Crystal record: VNb2Rh3 (P4/mmm)

This crystal was modelled from TaNb2Rh3 (P4/mmm) by replacing Ta by V.

How was it computed?
We optimised the atoms and lattice with plane-wave r2SCAN, keeping the symmetry. For comparison we relaxed it with PBEsol and the machine-learned potential SevenNet-l3i5.

Computing times, on virtual CPUs of a shared Intel Xeon server
Method | k-points | One run
r2SCAN | 13×13×3 | 2.6 min on 1 CPU
PBEsol | 13×13×3 | 2.1 min on 1 CPU
r2SCAN+rVV10 | 13×13×3 | 97 s on 1 CPU
SevenNet-l3i5 | n/a | 1.2 s on 1 CPU
One run is the wall time to compute the 6-atom cell from scratch, at fixed geometry with those k-points, plus any analysis of its bands, orbitals and charges, which differs between methods.

The density of states is a broadened average over interpolated bands, and can be 20% or more from the value at the Fermi level itself.

What does the calculation predict?
Property | r2SCAN | PBEsol | SevenNet-l3i5
Formation energy (eV/atom) | −0.441 | −0.414 | −0.385
Volume per atom (Å³) | 14.88 | 14.60 | 15.25
Bulk modulus (GPa) | n/a | 247 | 229
Density of states at E_F (states/eV per atom) | 0.92 | 0.93 | n/a
Shear modulus (GPa) | n/a | 92 | 54
Debye temperature from elasticity (K) | n/a | 408 | 318
Highest phonon at Γ (cm⁻¹) | 259 | 263 | 211

It has no band gap in r2SCAN, and the states at the Fermi level are mainly Nb d, V d and Rh d.

What is known of its stability?
At 0 K, r2SCAN finds no imaginary vibration at the zone centre, though SevenNet-l3i5 finds it unstable, with imaginary vibration in a supercell of 24 atoms (down to 52i cm⁻¹).

Where are the atoms?
data_VNb2Rh3
_symmetry_space_group_name_H-M 'P4/mmm'
_symmetry_Int_Tables_number 123
_cell_length_a 2.813
_cell_length_b 2.813
_cell_length_c 11.276
_cell_angle_alpha 90
_cell_angle_beta 90
_cell_angle_gamma 90
loop_
_atom_site_label
_atom_site_fract_x
_atom_site_fract_y
_atom_site_fract_z
Nb1 0 0 0.3279
Rh1 0.5 0.5 0.5
Rh2 0.5 0.5 0.1469
V1 0 0 0